Computed properties of CdPbO3 (C2/m)

This crystal was derived from CdSnO3 (C2/m; itself made from Ga2O3 by substitution) by replacing Sn by Pb.

VASP relaxed the cell in LDA, with PBE PAW potentials (O, Cd, Pb_d), a 520 eV cutoff, Gaussian smearing of 0.1 eV. That geometry also served for r2SCAN+rVV10 (VASP). A copy was also relaxed with the machine-learned potential MACE-MPA-0.

Computing times, on virtual CPUs of a shared server
Method | k-points | One run
LDA (VASP) | 10×5×10 | 4.7 min on 4 CPUs
r2SCAN+rVV10 (VASP) | 10×5×10 | 11 min on 8 CPUs
MACE-MPA-0 | n/a | under 1 s on 1 CPU
One run is the wall time to compute the 10-atom cell from scratch, at fixed geometry with those k-points, plus any analysis of its bands, orbitals and charges, which differs between methods.

Spin-orbit coupling is left out of the properties listed below, though the crystal holds Pb.

Property | Method and value
Band gap (eV) | LDA gives 0.00, r2SCAN+rVV10 gives 0.13
Formation energy (eV/atom) | LDA gives −1.186
Volume per atom (Å³) | LDA gives 14.57, MACE-MPA-0 gives 15.81
Bulk modulus (GPa) | MACE-MPA-0 gives 83

It has no band gap in LDA.

At 0 K, MACE-MPA-0 finds it unstable, with imaginary vibration at the zone centre (down to 84i cm⁻¹).

The crystal is monoclinic (C2/m). Its primitive cell in extended XYZ format, in Å:
10
Lattice="-3.4487 0 0 0 -1.7636 6.3235 1.7243 6.7448 -0.2246" pbc="T T T"
O -1.724 -1.316 4.767
O 0 6.297 1.332
O -1.724 3.579 2.767
O 0 1.402 3.332
O 0 2.23 0.659
O -1.724 2.751 5.44
Cd -1.724 5.072 1.212
Cd 0 -0.091 4.887
Pb 0 3.39 4.283
Pb -1.724 1.591 1.816

Cd has 4 O at 2.12 to 2.17 Å; Pb has 6 O at 2.05 to 2.30 Å.